Relaxed structures: Rh3Cu5

One point defect at a time was put into Rh3Cu5: Cu vacancy (site 3 of 3); Rh vacancy; N interstitial. The perfect cell has 32 atoms. Its lattice was held, and the atoms relaxed.

Rh3Cu5 (R-3m), relaxed in r2SCAN:
{"group": "R-3m", "cell": {"a": 5.235, "c": 12.647}, "sites": [["Cu", "3a", 0, 0, 0], ["Cu", "3b", 0, 0, 0.5], ["Cu", "9e", 0, 0.5, 0], ["Rh", "9d", 0, 0.5, 0.5]]}

Rh3Cu5 (R-3m), relaxed in PBEsol:
{"group": "R-3m", "cell": {"a": 5.209, "c": 12.597}, "sites": [["Cu", "3a", 0, 0, 0], ["Cu", "3b", 0, 0, 0.5], ["Cu", "9e", 0, 0.5, 0], ["Rh", "9d", 0, 0.5, 0.5]]}

Rh3Cu5 (R-3m), relaxed in r2SCAN+D3(BJ)-ATM:
{"group": "R-3m", "cell": {"a": 5.223, "c": 12.616}, "sites": [["Cu", "3a", 0, 0, 0], ["Cu", "3b", 0, 0, 0.5], ["Cu", "9e", 0, 0.5, 0], ["Rh", "9d", 0, 0.5, 0.5]]}

A neutral Cu vacancy (site 3 of 3) in Rh3Cu5 (R-3m), 32-atom cell, relaxed in r2SCAN:
{"group": "C2/m", "cell": {"a": 10.374, "b": 10.47, "c": 7.37, "beta": 90.75}, "sites": [["Cu", "2c", 0, 0, 0.5], ["Cu", "4e", 0.25, 0.25, 0], ["Cu", "4g", 0, 0.2503, 0], ["Cu", "4h", 0, 0.252, 0.5], ["Cu", "4i", 0.2486, 0.5, 0.4999], ["Cu", "4i", 0.2499, 0.5, 0.0011], ["Cu", "8j", 0.1239, 0.3759, 0.2524], ["Cu", "8j", 0.1249, 0.1253, 0.2502], ["Rh", "2a", 0, 0, 0], ["Rh", "2b", 0, 0.5, 0], ["Rh", "4f", 0.25, 0.25, 0.5], ["Rh", "8j", 0.1247, 0.377, 0.748], ["Rh", "8j", 0.1251, 0.125, 0.7488]]}

A neutral Cu vacancy (site 3 of 3) in Rh3Cu5 (R-3m), 32-atom cell, relaxed in PBEsol:
{"group": "C2/m", "cell": {"a": 10.33, "b": 10.419, "c": 7.336, "beta": 90.69}, "sites": [["Cu", "2c", 0, 0, 0.5], ["Cu", "4e", 0.25, 0.25, 0], ["Cu", "4g", 0, 0.2504, 0], ["Cu", "4h", 0, 0.252, 0.5], ["Cu", "4i", 0.2485, 0.5, 0.4998], ["Cu", "4i", 0.2498, 0.5, 0.001], ["Cu", "8j", 0.1238, 0.3761, 0.2526], ["Cu", "8j", 0.1249, 0.1253, 0.2502], ["Rh", "2a", 0, 0, 0], ["Rh", "2b", 0, 0.5, 0], ["Rh", "4f", 0.25, 0.25, 0.5], ["Rh", "8j", 0.1247, 0.377, 0.7478], ["Rh", "8j", 0.1251, 0.125, 0.7489]]}

A neutral Cu vacancy (site 3 of 3) in Rh3Cu5 (R-3m), 32-atom cell, relaxed in r2SCAN+D3(BJ)-ATM:
{"group": "C2/m", "cell": {"a": 10.349, "b": 10.446, "c": 7.352, "beta": 90.76}, "sites": [["Cu", "2c", 0, 0, 0.5], ["Cu", "4e", 0.25, 0.25, 0], ["Cu", "4g", 0, 0.2503, 0], ["Cu", "4h", 0, 0.252, 0.5], ["Cu", "4i", 0.2485, 0.5, 0.4998], ["Cu", "4i", 0.2498, 0.5, 0.0009], ["Cu", "8j", 0.1239, 0.376, 0.2524], ["Cu", "8j", 0.125, 0.1253, 0.2501], ["Rh", "2a", 0, 0, 0], ["Rh", "2b", 0, 0.5, 0], ["Rh", "4f", 0.25, 0.25, 0.5], ["Rh", "8j", 0.1246, 0.377, 0.7477], ["Rh", "8j", 0.125, 0.1251, 0.749]]}

A neutral Rh vacancy in Rh3Cu5 (R-3m), 32-atom cell, relaxed in r2SCAN:
{"group": "C2/m", "cell": {"a": 10.374, "b": 10.47, "c": 7.37, "beta": 90.75}, "sites": [["Cu", "2c", 0, 0, 0.5], ["Cu", "2d", 0, 0.5, 0.5], ["Cu", "4e", 0.25, 0.25, 0], ["Cu", "4g", 0, 0.2517, 0], ["Cu", "4h", 0, 0.2506, 0.5], ["Cu", "4i", 0.2469, 0.5, 0.9996], ["Cu", "4i", 0.2491, 0.5, 0.4977], ["Cu", "8j", 0.1227, 0.3772, 0.2438], ["Cu", "8j", 0.1247, 0.1255, 0.2498], ["Rh", "2a", 0, 0, 0], ["Rh", "4f", 0.25, 0.25, 0.5], ["Rh", "8j", 0.1239, 0.3774, 0.7532], ["Rh", "8j", 0.1259, 0.1253, 0.7525]]}

A neutral Rh vacancy in Rh3Cu5 (R-3m), 32-atom cell, relaxed in PBEsol:
{"group": "C2/m", "cell": {"a": 10.33, "b": 10.419, "c": 7.336, "beta": 90.69}, "sites": [["Cu", "2c", 0, 0, 0.5], ["Cu", "2d", 0, 0.5, 0.5], ["Cu", "4e", 0.25, 0.25, 0], ["Cu", "4g", 0, 0.2517, 0], ["Cu", "4h", 0, 0.2508, 0.5], ["Cu", "4i", 0.2471, 0.5, 0.9998], ["Cu", "4i", 0.2491, 0.5, 0.4978], ["Cu", "8j", 0.1227, 0.3772, 0.2438], ["Cu", "8j", 0.1247, 0.1255, 0.2497], ["Rh", "2a", 0, 0, 0], ["Rh", "4f", 0.25, 0.25, 0.5], ["Rh", "8j", 0.124, 0.3774, 0.7532], ["Rh", "8j", 0.1258, 0.1254, 0.7523]]}

A neutral Rh vacancy in Rh3Cu5 (R-3m), 32-atom cell, relaxed in r2SCAN+D3(BJ)-ATM:
{"group": "C2/m", "cell": {"a": 10.349, "b": 10.446, "c": 7.352, "beta": 90.76}, "sites": [["Cu", "2c", 0, 0, 0.5], ["Cu", "2d", 0, 0.5, 0.5], ["Cu", "4e", 0.25, 0.25, 0], ["Cu", "4g", 0, 0.2519, 0], ["Cu", "4h", 0, 0.2507, 0.5], ["Cu", "4i", 0.2469, 0.5, 0.9999], ["Cu", "4i", 0.249, 0.5, 0.4977], ["Cu", "8j", 0.1227, 0.3773, 0.2435], ["Cu", "8j", 0.1247, 0.1255, 0.2498], ["Rh", "2a", 0, 0, 0], ["Rh", "4f", 0.25, 0.25, 0.5], ["Rh", "8j", 0.1238, 0.3774, 0.7535], ["Rh", "8j", 0.1258, 0.1255, 0.7525]]}

A neutral N interstitial in Rh3Cu5 (R-3m), 32-atom cell, relaxed in r2SCAN:
{"group": "R3m", "cell": {"a": 10.47, "c": 12.647}, "sites": [["Cu", "3a", 0, 0, 0.5017], ["Cu", "3a", 0, 0, 0.9978], ["Cu", "9b", 0.005, 0.5025, 0.4987], ["Cu", "9b", 0.0826, 0.1653, 0.667], ["Cu", "9b", 0.1694, 0.3388, 0.3342], ["Cu", "9b", 0.1807, 0.0903, 0.3362], ["Cu", "18c", 0.0839, 0.4147, 0.6663], ["N", "3a", 0, 0, 0.2475], ["Rh", "9b", 0.0879, 0.1757, 0.1631], ["Rh", "9b", 0.1657, 0.0829, 0.8336], ["Rh", "18c", 0.0026, 0.2514, 0.5012]]}

A neutral N interstitial in Rh3Cu5 (R-3m), 32-atom cell, relaxed in PBEsol:
{"group": "R3m", "cell": {"a": 10.419, "c": 12.597}, "sites": [["Cu", "3a", 0, 0, 0.5014], ["Cu", "3a", 0, 0, 0.9977], ["Cu", "9b", 0.0047, 0.5024, 0.4988], ["Cu", "9b", 0.0827, 0.1653, 0.6669], ["Cu", "9b", 0.1692, 0.3383, 0.3341], ["Cu", "9b", 0.1797, 0.0899, 0.3362], ["Cu", "18c", 0.0839, 0.4148, 0.6663], ["N", "3a", 0, 0, 0.2479], ["Rh", "9b", 0.0877, 0.1754, 0.1632], ["Rh", "9b", 0.1658, 0.0829, 0.8335], ["Rh", "18c", 0.0024, 0.2513, 0.5012]]}

A neutral N interstitial in Rh3Cu5 (R-3m), 32-atom cell, relaxed in r2SCAN+D3(BJ)-ATM:
{"group": "R3m", "cell": {"a": 10.446, "c": 12.616}, "sites": [["Cu", "3a", 0, 0, 0.5016], ["Cu", "3a", 0, 0, 0.9977], ["Cu", "9b", 0.0049, 0.5025, 0.4986], ["Cu", "9b", 0.0826, 0.1652, 0.6669], ["Cu", "9b", 0.1694, 0.3388, 0.3341], ["Cu", "9b", 0.181, 0.0905, 0.3362], ["Cu", "18c", 0.084, 0.4147, 0.6663], ["N", "3a", 0, 0, 0.2481], ["Rh", "9b", 0.0878, 0.1756, 0.1631], ["Rh", "9b", 0.1658, 0.0829, 0.8336], ["Rh", "18c", 0.0026, 0.2514, 0.5012]]}
